Relaxed structures: SnGe2Si3N8

Biaxial strain was applied to SnGe2Si3N8 in the (010) plane. Positive strain is tensile. Indices refer to the conventional cell of the ordered crystal (Pm). The atoms and the rest of the lattice relaxed, so that the only stress is the imposed one.

SnGe2Si3N8 (Pm), relaxed in PBE:
{"group": "Pm", "cell": {"a": 7.861, "b": 3.069, "c": 7.996, "beta": 117.94}, "sites": [["Ge", "1a", 0.2463, 0, 0.4292], ["Ge", "1b", 0.837, 0.5, 0.2251], ["N", "1a", 0.2677, 0, 0.9972], ["N", "1a", 0.3385, 0, 0.6882], ["N", "1a", 0.7057, 0, 0.6753], ["N", "1a", 0.9812, 0, 0.281], ["N", "1b", 0.0226, 0.5, 0.6827], ["N", "1b", 0.3344, 0.5, 0.3754], ["N", "1b", 0.6562, 0.5, 0.9606], ["N", "1b", 0.6883, 0.5, 0.3491], ["Si", "1a", 0.1575, 0, 0.7558], ["Si", "1a", 0.5914, 0, 0.8238], ["Si", "1b", 0.7692, 0.5, 0.5952], ["Sn", "1b", 0.404, 0.5, 0.1615]]}

SnGe2Si3N8 (Pm), -2.4% biaxial strain in the (010) plane, relaxed in PBE:
{"group": "Pm", "cell": {"a": 7.672, "b": 3.096, "c": 7.804, "beta": 117.94}, "sites": [["Ge", "1a", 0.2557, 0, 0.4311], ["Ge", "1b", 0.8451, 0.5, 0.2279], ["N", "1a", 0.2488, 0, 0.9976], ["N", "1a", 0.3383, 0, 0.692], ["N", "1a", 0.7073, 0, 0.6785], ["N", "1a", 0.9876, 0, 0.2767], ["N", "1b", 0.0187, 0.5, 0.6771], ["N", "1b", 0.3499, 0.5, 0.3846], ["N", "1b", 0.6548, 0.5, 0.9634], ["N", "1b", 0.6883, 0.5, 0.3459], ["Si", "1a", 0.149, 0, 0.7518], ["Si", "1a", 0.5928, 0, 0.8283], ["Si", "1b", 0.7622, 0.5, 0.5932], ["Sn", "1b", 0.4013, 0.5, 0.152]]}

SnGe2Si3N8 (Pm), -2.4% biaxial strain in the (010) plane, relaxed in r2SCAN:
{"group": "Pm", "cell": {"a": 7.615, "b": 3.071, "c": 7.744, "beta": 118.03}, "sites": [["Ge", "1a", 0.254, 0, 0.4308], ["Ge", "1b", 0.844, 0.5, 0.2279], ["N", "1a", 0.2518, 0, 0.9975], ["N", "1a", 0.3391, 0, 0.6915], ["N", "1a", 0.7073, 0, 0.6773], ["N", "1a", 0.9858, 0, 0.2797], ["N", "1b", 0.0202, 0.5, 0.6771], ["N", "1b", 0.3442, 0.5, 0.3817], ["N", "1b", 0.6565, 0.5, 0.9633], ["N", "1b", 0.6878, 0.5, 0.3458], ["Si", "1a", 0.1505, 0, 0.7519], ["Si", "1a", 0.5938, 0, 0.8282], ["Si", "1b", 0.7643, 0.5, 0.5936], ["Sn", "1b", 0.4008, 0.5, 0.1537]]}

SnGe2Si3N8 (Pm), -1.2% biaxial strain in the (010) plane, relaxed in PBE:
{"group": "Pm", "cell": {"a": 7.767, "b": 3.082, "c": 7.9, "beta": 117.94}, "sites": [["Ge", "1a", 0.2509, 0, 0.43], ["Ge", "1b", 0.8409, 0.5, 0.2263], ["N", "1a", 0.258, 0, 0.9974], ["N", "1a", 0.3385, 0, 0.69], ["N", "1a", 0.7064, 0, 0.6769], ["N", "1a", 0.9843, 0, 0.2787], ["N", "1b", 0.0208, 0.5, 0.6799], ["N", "1b", 0.342, 0.5, 0.38], ["N", "1b", 0.6554, 0.5, 0.962], ["N", "1b", 0.6884, 0.5, 0.3476], ["Si", "1a", 0.1535, 0, 0.7539], ["Si", "1a", 0.592, 0, 0.8259], ["Si", "1b", 0.7661, 0.5, 0.5944], ["Sn", "1b", 0.4028, 0.5, 0.157]]}

SnGe2Si3N8 (Pm), -1.2% biaxial strain in the (010) plane, relaxed in r2SCAN:
{"group": "Pm", "cell": {"a": 7.708, "b": 3.057, "c": 7.84, "beta": 118.03}, "sites": [["Ge", "1a", 0.2492, 0, 0.4297], ["Ge", "1b", 0.8398, 0.5, 0.2264], ["N", "1a", 0.2618, 0, 0.9973], ["N", "1a", 0.339, 0, 0.6894], ["N", "1a", 0.7063, 0, 0.6759], ["N", "1a", 0.9827, 0, 0.2816], ["N", "1b", 0.022, 0.5, 0.6801], ["N", "1b", 0.3366, 0.5, 0.3771], ["N", "1b", 0.6569, 0.5, 0.9621], ["N", "1b", 0.688, 0.5, 0.3475], ["Si", "1a", 0.1547, 0, 0.7539], ["Si", "1a", 0.5928, 0, 0.8258], ["Si", "1b", 0.7676, 0.5, 0.5946], ["Sn", "1b", 0.4025, 0.5, 0.1586]]}

SnGe2Si3N8 (Pm), +1.2% biaxial strain in the (010) plane, relaxed in PBE:
{"group": "Pm", "cell": {"a": 7.955, "b": 3.057, "c": 8.092, "beta": 117.94}, "sites": [["Ge", "1a", 0.2425, 0, 0.4285], ["Ge", "1b", 0.8337, 0.5, 0.2241], ["N", "1a", 0.2765, 0, 0.9972], ["N", "1a", 0.3383, 0, 0.6866], ["N", "1a", 0.7051, 0, 0.674], ["N", "1a", 0.9786, 0, 0.2828], ["N", "1b", 0.0242, 0.5, 0.6853], ["N", "1b", 0.3278, 0.5, 0.3713], ["N", "1b", 0.657, 0.5, 0.9592], ["N", "1b", 0.6881, 0.5, 0.3502], ["Si", "1a", 0.161, 0, 0.7577], ["Si", "1a", 0.5908, 0, 0.822], ["Si", "1b", 0.7716, 0.5, 0.5958], ["Sn", "1b", 0.4049, 0.5, 0.1653]]}

SnGe2Si3N8 (Pm), +1.2% biaxial strain in the (010) plane, relaxed in r2SCAN:
{"group": "Pm", "cell": {"a": 7.896, "b": 3.03, "c": 8.03, "beta": 118.03}, "sites": [["Ge", "1a", 0.2411, 0, 0.4281], ["Ge", "1b", 0.8329, 0.5, 0.2243], ["N", "1a", 0.2804, 0, 0.9973], ["N", "1a", 0.3385, 0, 0.6858], ["N", "1a", 0.7048, 0, 0.6732], ["N", "1a", 0.9774, 0, 0.2851], ["N", "1b", 0.025, 0.5, 0.6856], ["N", "1b", 0.3235, 0.5, 0.3686], ["N", "1b", 0.6582, 0.5, 0.9596], ["N", "1b", 0.6879, 0.5, 0.3501], ["Si", "1a", 0.1619, 0, 0.7579], ["Si", "1a", 0.5913, 0, 0.822], ["Si", "1b", 0.7724, 0.5, 0.5959], ["Sn", "1b", 0.4048, 0.5, 0.1665]]}

SnGe2Si3N8 (Pm), +2.4% biaxial strain in the (010) plane, relaxed in PBE:
{"group": "Pm", "cell": {"a": 8.05, "b": 3.045, "c": 8.188, "beta": 117.94}, "sites": [["Ge", "1a", 0.2393, 0, 0.4281], ["Ge", "1b", 0.831, 0.5, 0.2236], ["N", "1a", 0.2841, 0, 0.9972], ["N", "1a", 0.3381, 0, 0.6853], ["N", "1a", 0.7047, 0, 0.6729], ["N", "1a", 0.9764, 0, 0.2845], ["N", "1b", 0.0256, 0.5, 0.6875], ["N", "1b", 0.3221, 0.5, 0.3675], ["N", "1b", 0.6576, 0.5, 0.9578], ["N", "1b", 0.6878, 0.5, 0.3511], ["Si", "1a", 0.1639, 0, 0.7595], ["Si", "1a", 0.5904, 0, 0.8206], ["Si", "1b", 0.7735, 0.5, 0.5963], ["Sn", "1b", 0.4055, 0.5, 0.1682]]}

SnGe2Si3N8 (Pm), +2.4% biaxial strain in the (010) plane, relaxed in r2SCAN:
{"group": "Pm", "cell": {"a": 7.989, "b": 3.018, "c": 8.125, "beta": 118.03}, "sites": [["Ge", "1a", 0.2381, 0, 0.4277], ["Ge", "1b", 0.8303, 0.5, 0.2238], ["N", "1a", 0.2877, 0, 0.9973], ["N", "1a", 0.3382, 0, 0.6844], ["N", "1a", 0.7044, 0, 0.6722], ["N", "1a", 0.9754, 0, 0.2867], ["N", "1b", 0.0262, 0.5, 0.6877], ["N", "1b", 0.3182, 0.5, 0.365], ["N", "1b", 0.6588, 0.5, 0.9585], ["N", "1b", 0.6876, 0.5, 0.3509], ["Si", "1a", 0.1648, 0, 0.7596], ["Si", "1a", 0.5908, 0, 0.8206], ["Si", "1b", 0.7741, 0.5, 0.5963], ["Sn", "1b", 0.4055, 0.5, 0.1694]]}

SnGe2Si3N8 (Pm), +2.4% biaxial strain in the (010) plane, other dimensions held, relaxed in PBE:
{"group": "Pm", "cell": {"a": 8.05, "b": 3.069, "c": 8.188, "beta": 117.94}, "sites": [["Ge", "1a", 0.2386, 0, 0.4275], ["Ge", "1b", 0.8308, 0.5, 0.2232], ["N", "1a", 0.2857, 0, 0.9981], ["N", "1a", 0.3381, 0, 0.6851], ["N", "1a", 0.7052, 0, 0.6726], ["N", "1a", 0.9753, 0, 0.2844], ["N", "1b", 0.0265, 0.5, 0.6888], ["N", "1b", 0.32, 0.5, 0.3667], ["N", "1b", 0.6578, 0.5, 0.9571], ["N", "1b", 0.6877, 0.5, 0.3512], ["Si", "1a", 0.1645, 0, 0.7601], ["Si", "1a", 0.5907, 0, 0.8203], ["Si", "1b", 0.7741, 0.5, 0.5966], ["Sn", "1b", 0.4051, 0.5, 0.1684]]}

SnGe2Si3N8 (Pm), +2.4% biaxial strain in the (010) plane, other dimensions held, relaxed in r2SCAN:
{"group": "Pm", "cell": {"a": 7.989, "b": 3.043, "c": 8.125, "beta": 118.03}, "sites": [["Ge", "1a", 0.2373, 0, 0.4271], ["Ge", "1b", 0.8301, 0.5, 0.2234], ["N", "1a", 0.2892, 0, 0.9983], ["N", "1a", 0.3382, 0, 0.6842], ["N", "1a", 0.7049, 0, 0.672], ["N", "1a", 0.9743, 0, 0.2865], ["N", "1b", 0.0271, 0.5, 0.6891], ["N", "1b", 0.3162, 0.5, 0.3642], ["N", "1b", 0.659, 0.5, 0.9577], ["N", "1b", 0.6875, 0.5, 0.3509], ["Si", "1a", 0.1653, 0, 0.7603], ["Si", "1a", 0.5911, 0, 0.8203], ["Si", "1b", 0.7747, 0.5, 0.5965], ["Sn", "1b", 0.405, 0.5, 0.1694]]}
